Crystal record: Ba5CaSr2Ta4O18 (P-6)

Ba5CaSr2Ta4O18 was derived from Ba3SrTa2O9 (P63/m) by replacing 16.7% of the Ba by Ca in an ordered pattern.

How was it computed?
Structure relaxed by r2SCAN in a DFT program. Also run on that structure: the hybrid HSE06. Relaxed separately: PBEsol.

Computing times, on virtual CPUs of a shared AMD EPYC server
Method | k-points | One run
r2SCAN | 4×4×1 | 90 s on 1 CPU
PBEsol | 4×4×1 | 64 s on 1 CPU
HSE06 | 2×2×1 | 47 s on 2 CPUs
One run is the wall time to compute the 30-atom cell from scratch, at fixed geometry with those k-points, plus any analysis of its bands, orbitals and charges, which differs between methods.

A machine-learned potential finds that this structure, once disturbed, distorts and gains at least 16 meV per atom.

Where are the atoms?
data_Ba5CaSr2Ta4O18
_symmetry_space_group_name_H-M 'P-6'
_symmetry_Int_Tables_number 174
_cell_length_a 6.04
_cell_length_b 6.04
_cell_length_c 15.488
_cell_angle_alpha 90
_cell_angle_beta 90
_cell_angle_gamma 120
loop_
_atom_site_label
_atom_site_fract_x
_atom_site_fract_y
_atom_site_fract_z
O1 0.4322 0.0548 0
O2 0.043 0.5653 0.5
O3 0.1161 0.3528 0.3486
O4 0.3554 0.2503 0.1501
Sr1 0 0 0.2483
Ca1 0 0 0
Ba1 0 0 0.5
Ba2 0.3333 0.6667 0.1292
Ba3 0.6667 0.3333 0.3696
Ta1 0.3333 0.6667 0.4045
Ta2 0.6667 0.3333 0.0949

What does the calculation predict?
Band gap (eV): r2SCAN gives 4.46, HSE06 gives 5.48, PBEsol gives 3.98
Formation energy (eV/atom): r2SCAN gives −3.244, PBEsol gives −3.049
Volume per atom (Å³): r2SCAN gives 16.31, PBEsol gives 16.05
Harmonic-mean electron mass (m_e): r2SCAN gives 1.306, PBEsol gives 1.194

In r2SCAN the valence edge is mainly O p.

What is known of its stability?
At 0 K, r2SCAN finds it unstable, with imaginary vibration at the zone centre (down to 63i cm⁻¹).